Relaxed structures: W

In pure W, one W atom in 32 (12-fold site) was replaced by Zr, In or Pb. All runs used one cell of 32 atoms, in which the atoms and the lattice relaxed.

W (Pm-3n), relaxed in HISS:
{"group": "Pm-3n", "cell": {"a": 5.032}, "sites": [["W", "2a", 0, 0, 0], ["W", "6d", 0, 0.25, 0.5]]}

Zr substituting for W (12-fold site) in W (Pm-3n), 1 in 32, relaxed in r2SCAN:
{"group": "Im-3", "cell": {"a": 10.14}, "sites": [["W", "6b", 0, 0, 0.5], ["W", "8c", 0.25, 0.25, 0.25], ["W", "24g", 0, 0.1259, 0.2548], ["W", "24g", 0, 0.3753, 0.2504], ["Zr", "2a", 0, 0, 0]]}

Zr substituting for W (12-fold site) in W (Pm-3n), 1 in 32, relaxed in PBEsol:
{"group": "Im-3", "cell": {"a": 10.096}, "sites": [["W", "6b", 0, 0, 0.5], ["W", "8c", 0.25, 0.25, 0.25], ["W", "24g", 0, 0.1258, 0.2546], ["W", "24g", 0, 0.3752, 0.2503], ["Zr", "2a", 0, 0, 0]]}

Zr substituting for W (12-fold site) in W (Pm-3n), 1 in 32, relaxed in HSE06:
{"group": "Im-3", "cell": {"a": 10.12}, "sites": [["W", "6b", 0, 0, 0.5], ["W", "8c", 0.25, 0.25, 0.25], ["W", "24g", 0, 0.1259, 0.2547], ["W", "24g", 0, 0.3753, 0.2504], ["Zr", "2a", 0, 0, 0]]}

Zr substituting for W (12-fold site) in W (Pm-3n), 1 in 32, relaxed in HISS:
{"group": "Im-3", "cell": {"a": 10.1}, "sites": [["W", "6b", 0, 0, 0.5], ["W", "8c", 0.25, 0.25, 0.25], ["W", "24g", 0, 0.1261, 0.2548], ["W", "24g", 0, 0.3754, 0.2503], ["Zr", "2a", 0, 0, 0]]}

In substituting for W (12-fold site) in W (Pm-3n), 1 in 32, relaxed in r2SCAN:
{"group": "Im-3", "cell": {"a": 10.125}, "sites": [["In", "2a", 0, 0, 0], ["W", "6b", 0, 0, 0.5], ["W", "8c", 0.25, 0.25, 0.25], ["W", "24g", 0, 0.1266, 0.2535], ["W", "24g", 0, 0.376, 0.2512]]}

In substituting for W (12-fold site) in W (Pm-3n), 1 in 32, relaxed in PBEsol:
{"group": "Im-3", "cell": {"a": 10.081}, "sites": [["In", "2a", 0, 0, 0], ["W", "6b", 0, 0, 0.5], ["W", "8c", 0.25, 0.25, 0.25], ["W", "24g", 0, 0.1265, 0.2535], ["W", "24g", 0, 0.3757, 0.2513]]}

In substituting for W (12-fold site) in W (Pm-3n), 1 in 32, relaxed in HSE06:
{"group": "Im-3", "cell": {"a": 10.105}, "sites": [["In", "2a", 0, 0, 0], ["W", "6b", 0, 0, 0.5], ["W", "8c", 0.25, 0.25, 0.25], ["W", "24g", 0, 0.1268, 0.2536], ["W", "24g", 0, 0.3763, 0.2513]]}

In substituting for W (12-fold site) in W (Pm-3n), 1 in 32, relaxed in HISS:
{"group": "Im-3", "cell": {"a": 10.081}, "sites": [["In", "2a", 0, 0, 0], ["W", "6b", 0, 0, 0.5], ["W", "8c", 0.25, 0.25, 0.25], ["W", "24g", 0, 0.1269, 0.2539], ["W", "24g", 0, 0.3765, 0.2511]]}

Pb substituting for W (12-fold site) in W (Pm-3n), 1 in 32, relaxed in r2SCAN:
{"group": "Im-3", "cell": {"a": 10.142}, "sites": [["Pb", "2a", 0, 0, 0], ["W", "6b", 0, 0, 0.5], ["W", "8c", 0.25, 0.25, 0.25], ["W", "24g", 0, 0.1272, 0.2563], ["W", "24g", 0, 0.3762, 0.2515]]}

Pb substituting for W (12-fold site) in W (Pm-3n), 1 in 32, relaxed in PBEsol:
{"group": "Im-3", "cell": {"a": 10.099}, "sites": [["Pb", "2a", 0, 0, 0], ["W", "6b", 0, 0, 0.5], ["W", "8c", 0.25, 0.25, 0.25], ["W", "24g", 0, 0.1271, 0.2563], ["W", "24g", 0, 0.3759, 0.2515]]}

Pb substituting for W (12-fold site) in W (Pm-3n), 1 in 32, relaxed in HSE06:
{"group": "Im-3", "cell": {"a": 10.121}, "sites": [["Pb", "2a", 0, 0, 0], ["W", "6b", 0, 0, 0.5], ["W", "8c", 0.25, 0.25, 0.25], ["W", "24g", 0, 0.1273, 0.2563], ["W", "24g", 0, 0.3764, 0.2515]]}

Pb substituting for W (12-fold site) in W (Pm-3n), 1 in 32, relaxed in HISS:
{"group": "Im-3", "cell": {"a": 10.098}, "sites": [["Pb", "2a", 0, 0, 0], ["W", "6b", 0, 0, 0.5], ["W", "8c", 0.25, 0.25, 0.25], ["W", "24g", 0, 0.1274, 0.2564], ["W", "24g", 0, 0.3766, 0.2513]]}
